Relaxed structures: W2MoCrN4

Biaxial strain was applied to W2MoCrN4 in the (10-10) plane. Positive strain is tensile. The atoms and the rest of the lattice relaxed, so that the only stress is the imposed one.

W2MoCrN4 (P3m1), -1% biaxial strain in the (10-10) plane, relaxed in PBE (VASP) (doubtful):
{"group": "Cm", "cell": {"a": 4.957, "b": 2.814, "c": 11.065, "beta": 90.06}, "sites": [["Cr", "2a", 0.4996, 0.5, 0.0033], ["Mo", "2a", 0.0008, 0, 0.2393], ["N", "2a", 0.1683, 0.5, 0.1139], ["N", "2a", 0.1684, 0.5, 0.366], ["N", "2a", 0.3317, 0, 0.6358], ["N", "2a", 0.332, 0, 0.8826], ["W", "2a", 0.4994, 0.5, 0.7608], ["W", "2a", 0.4998, 0.5, 0.4983]]}

W2MoCrN4 (P3m1), +1% biaxial strain in the (10-10) plane, relaxed in PBE (VASP) (doubtful):
{"group": "Cm", "cell": {"a": 4.895, "b": 2.871, "c": 11.288, "beta": 90.05}, "sites": [["Cr", "2a", 0.4992, 0.5, 0.0046], ["Mo", "2a", 0.0006, 0, 0.2396], ["N", "2a", 0.1656, 0.5, 0.6365], ["N", "2a", 0.1659, 0.5, 0.8805], ["N", "2a", 0.3346, 0, 0.114], ["N", "2a", 0.3347, 0, 0.3661], ["W", "2a", 0.4997, 0.5, 0.4982], ["W", "2a", 0.4998, 0.5, 0.7604]]}

W2MoCrN4 (P3m1), +2% biaxial strain in the (10-10) plane, relaxed in PBE (VASP) (doubtful):
{"group": "Cm", "cell": {"a": 4.868, "b": 2.9, "c": 11.4, "beta": 90.11}, "sites": [["Cr", "2a", 0.0021, 0, 0.9945], ["Mo", "2a", 0.499, 0.5, 0.7601], ["N", "2a", 0.1641, 0.5, 0.6338], ["N", "2a", 0.1646, 0.5, 0.886], ["N", "2a", 0.3344, 0, 0.1207], ["N", "2a", 0.3349, 0, 0.3632], ["W", "2a", 0.0001, 0, 0.2398], ["W", "2a", 0.0007, 0, 0.5018]]}

W2MoCrN4 (P3m1), +2% biaxial strain in the (10-10) plane, other dimensions held, relaxed in PBE (VASP) (doubtful):
{"group": "Cm", "cell": {"a": 4.924, "b": 2.9, "c": 11.4, "beta": 90.0}, "sites": [["Cr", "2a", 0.0015, 0, 0.9942], ["Mo", "2a", 0.4993, 0.5, 0.7601], ["N", "2a", 0.1651, 0.5, 0.6337], ["N", "2a", 0.1655, 0.5, 0.8861], ["N", "2a", 0.334, 0, 0.1212], ["N", "2a", 0.3341, 0, 0.3631], ["W", "2a", 0.0001, 0, 0.2399], ["W", "2a", 0.0005, 0, 0.5018]]}
